Computed properties of SrRh2SiGe (Fmm2)

This crystal was derived from SrRh2SiGe (I4mm) by rearranging the Si and Ge atoms into a pattern of space group Fmm2.

How was it computed?
r2SCAN: meta-GGA DFT (our DFT code), gave the structure
HSE06: hybrid DFT (our DFT code), at the r2SCAN geometry
PBEsol: plane-wave DFT (our DFT code), relaxed for itself

Computing times, on virtual CPUs of a shared AMD EPYC server
Method | k-points | One run
r2SCAN (our DFT code) | 6×6×6 | 4.3 min on 1 CPU
r2SCAN (VASP) | 6×6×6 | not given
PBEsol (our DFT code) | 6×6×6 | 2.2 min on 1 CPU
r2SCAN (our DFT code, second run) | 6×6×6 | 2.4 min on 1 CPU
HSE06 (our DFT code) | 6×6×6 | 2 min on 16 CPUs
PBEsol+DMFT (w2dynamics) | 6×6×6 | not given
One run is the wall time to compute the 15-atom cell from scratch, at fixed geometry with those k-points, plus any analysis of its bands, orbitals and charges, which differs between methods. DMFT's k-points and times are for primitive cells, which can have fewer atoms, and one run covers its bands and all the iterations of its loop.

HSE06 tends to make a metal's bands too wide and its moments too large, so a GGA is often nearer to measurement. The density of states is a broadened average over interpolated bands, and can be 20% or more from the value at the Fermi level itself. The k-mesh alone can make changes of about 3% in the density of states, so its trend here is hardly resolved.

Where are the atoms?
The crystal is orthorhombic (Fmm2). Its primitive cell in fractional coordinates:
a, b, c = 5.873, 6.115, 9.286 Å; α, β, γ = 81.27°, 108.43°, 118.7°
Si 0.6418 0.2842 0.9995
Si 0.9757 0.2842 0.6672
Si 0.0219 0.7106 0.3333
Ge 0.2929 0.2524 0.3333
Ge 0.3719 0.7434 0.0004
Ge 0.7048 0.7434 0.6662
Sr 0.0001 0.0003 0.9999
Sr 0.3335 0.0003 0.6667
Sr 0.6663 0.9992 0.3333
Rh 0.08 0.4978 0.1666
Rh 0.4144 0.4954 0.8333
Rh 0.7512 0.4978 0.5001
Rh 0.5844 0.4978 0.1666
Rh 0.9144 0.4954 0.8333
Rh 0.2468 0.4978 0.5001

What does the calculation predict?
Formation energy (eV/atom): r2SCAN gives −0.923, PBEsol gives −0.888
Volume per atom (Å³): r2SCAN gives 18.50, PBEsol gives 17.97
Density of states within 0.4 eV of E_F (states/eV per atom): r2SCAN gives 0.32, HSE06 gives 0.24, PBEsol gives 0.35

It has no band gap in r2SCAN. It has none in HSE06 either. Dynamical mean-field theory (PBEsol+DMFT in w2dynamics; U = 4.5 eV and J = 0.67 eV on Rh d) describes the paramagnet at 600 K. Such results depend on U and J. The paramagnet is a Fermi liquid. It has a mass enhancement of 1.0 and no large unscreened d moment.

What is known of its stability?
At 0 K, the machine-learned potential MACE-MPA-0 finds no imaginary vibration in a supercell of 60 atoms.